Relaxed structures: C10H8I2N2Pt

Hydrostatic pressure was applied to C10H8I2N2Pt. The atoms and the lattice relaxed at each pressure.

C10H8I2N2Pt (C2/c), relaxed in r2SCAN+D3(BJ):
{"group": "C2/c", "cell": {"a": 17.182, "b": 9.809, "c": 7.462, "beta": 110.58}, "sites": [["C", "8f", 0.0415, 0.0959, 0.8215], ["C", "8f", 0.0845, 0.2144, 0.8996], ["C", "8f", 0.1526, 0.0374, 0.5076], ["C", "8f", 0.1634, 0.205, 0.0359], ["C", "8f", 0.1983, 0.0772, 0.0885], ["H", "8f", 0.0562, 0.3131, 0.8561], ["H", "8f", 0.1771, 0.1392, 0.5449], ["H", "8f", 0.1966, 0.2965, 0.1003], ["H", "8f", 0.2395, 0.4351, 0.8079], ["I", "8f", 0.1023, 0.3809, 0.4331], ["N", "8f", 0.0752, 0.0294, 0.3783], ["Pt", "4e", 0, 0.1897, 0.25]]}

C10H8I2N2Pt (C2/c), at 2 GPa, relaxed in r2SCAN+D3(BJ):
{"group": "C2/c", "cell": {"a": 16.556, "b": 9.585, "c": 7.023, "beta": 108.71}, "sites": [["C", "8f", 0.0423, 0.0956, 0.3228], ["C", "8f", 0.0857, 0.2169, 0.4033], ["C", "8f", 0.1561, 0.0404, 0.0118], ["C", "8f", 0.1663, 0.2075, 0.5427], ["C", "8f", 0.2025, 0.077, 0.5945], ["H", "8f", 0.0565, 0.3176, 0.3594], ["H", "8f", 0.1815, 0.1443, 0.0492], ["H", "8f", 0.1996, 0.301, 0.6104], ["H", "8f", 0.2339, 0.4351, 0.3007], ["I", "8f", 0.1035, 0.3893, 0.9399], ["N", "8f", 0.0769, 0.0323, 0.881], ["Pt", "4e", 0, 0.1953, 0.75]]}

C10H8I2N2Pt (C2/c), at 2 GPa, relaxed in rVV10:
{"group": "C2/c", "cell": {"a": 16.771, "b": 9.625, "c": 6.983, "beta": 108.55}, "sites": [["C", "8f", 0.0422, 0.0906, 0.8222], ["C", "8f", 0.0857, 0.2123, 0.9012], ["C", "8f", 0.1558, 0.0452, 0.5124], ["C", "8f", 0.166, 0.2033, 0.0404], ["C", "8f", 0.2019, 0.0728, 0.0939], ["H", "8f", 0.0571, 0.3134, 0.8553], ["H", "8f", 0.1812, 0.1494, 0.5507], ["H", "8f", 0.1993, 0.2974, 0.1071], ["H", "8f", 0.2347, 0.4387, 0.8011], ["I", "8f", 0.1038, 0.3985, 0.4438], ["N", "8f", 0.0769, 0.0375, 0.3815], ["Pt", "4e", 0, 0.2029, 0.25]]}

C10H8I2N2Pt (C2/c), at 4 GPa, relaxed in r2SCAN+D3(BJ):
{"group": "C2/c", "cell": {"a": 16.351, "b": 9.453, "c": 6.713, "beta": 107.58}, "sites": [["C", "8f", 0.0426, 0.0916, 0.3229], ["C", "8f", 0.086, 0.2148, 0.4044], ["C", "8f", 0.1576, 0.0457, 0.0126], ["C", "8f", 0.1674, 0.2056, 0.5442], ["C", "8f", 0.2041, 0.0736, 0.5952], ["H", "8f", 0.0563, 0.3166, 0.3601], ["H", "8f", 0.1834, 0.1509, 0.0504], ["H", "8f", 0.2008, 0.3005, 0.6134], ["H", "8f", 0.2316, 0.4381, 0.3001], ["I", "8f", 0.1031, 0.3974, 0.946], ["N", "8f", 0.0776, 0.0377, 0.882], ["Pt", "4e", 0, 0.2024, 0.75]]}

C10H8I2N2Pt (C2/c), at 4 GPa, relaxed in rVV10:
{"group": "C2/c", "cell": {"a": 16.379, "b": 9.515, "c": 6.769, "beta": 107.41}, "sites": [["C", "8f", 0.0427, 0.0923, 0.3228], ["C", "8f", 0.0861, 0.2155, 0.4042], ["C", "8f", 0.1582, 0.0447, 0.0136], ["C", "8f", 0.1675, 0.2065, 0.5448], ["C", "8f", 0.2044, 0.0748, 0.5964], ["H", "8f", 0.0566, 0.3175, 0.3592], ["H", "8f", 0.1843, 0.1499, 0.0514], ["H", "8f", 0.2006, 0.3015, 0.6145], ["H", "8f", 0.2312, 0.4364, 0.2985], ["I", "8f", 0.1044, 0.3995, 0.9481], ["N", "8f", 0.0781, 0.037, 0.8825], ["Pt", "4e", 0, 0.2034, 0.75]]}

C10H8I2N2Pt (C2/c), at 6 GPa, relaxed in r2SCAN+D3(BJ):
{"group": "C2/c", "cell": {"a": 16.024, "b": 9.355, "c": 6.585, "beta": 106.75}, "sites": [["C", "8f", 0.043, 0.0932, 0.3235], ["C", "8f", 0.0863, 0.2177, 0.4068], ["C", "8f", 0.1594, 0.0453, 0.0143], ["C", "8f", 0.1685, 0.2084, 0.5486], ["C", "8f", 0.206, 0.0754, 0.5983], ["H", "8f", 0.056, 0.3204, 0.3627], ["H", "8f", 0.1858, 0.1515, 0.0515], ["H", "8f", 0.2017, 0.304, 0.6205], ["H", "8f", 0.229, 0.4362, 0.2966], ["I", "8f", 0.1037, 0.3985, 0.9487], ["N", "8f", 0.0785, 0.0372, 0.8832], ["Pt", "4e", 0, 0.2029, 0.75]]}

C10H8I2N2Pt (C2/c), at 6 GPa, relaxed in rVV10:
{"group": "C2/c", "cell": {"a": 16.059, "b": 9.419, "c": 6.641, "beta": 106.54}, "sites": [["C", "8f", 0.043, 0.0938, 0.3233], ["C", "8f", 0.0864, 0.2183, 0.4064], ["C", "8f", 0.1598, 0.0444, 0.0153], ["C", "8f", 0.1684, 0.2092, 0.5489], ["C", "8f", 0.2061, 0.0764, 0.5994], ["H", "8f", 0.0563, 0.321, 0.3614], ["H", "8f", 0.1865, 0.1504, 0.0529], ["H", "8f", 0.2015, 0.3048, 0.621], ["H", "8f", 0.2289, 0.4346, 0.2951], ["I", "8f", 0.1049, 0.4003, 0.9509], ["N", "8f", 0.0788, 0.0365, 0.8837], ["Pt", "4e", 0, 0.2039, 0.75]]}
